Relaxed structures: WSTe

In a sheet of WSTe, every W atom was replaced by Hf, Re or Pt. Each began in the structure of WSTe, and the atoms and the in-plane lattice relaxed within its symmetry.

A sheet of PtSTe, unstable to distortion according to a learned potential, relaxed in PBEsol (VASP) (doubtful):
3
Lattice="3.5624 0 0 -1.7812 3.0852 0 0 0 16.3397" pbc="T T F"
S 1.781 1.028 6.669
Pt 0 0 7.922
Te 1.781 1.028 9.704

A sheet of ReSTe, held on the lattice of WSTe, relaxed in PBEsol (VASP):
3
Lattice="3.3168 0 0 -1.6584 2.8724 0 0 0 16.4045" pbc="T T F"
S 1.658 0.957 6.542
Re 0 0 7.924
Te 1.658 0.957 9.923
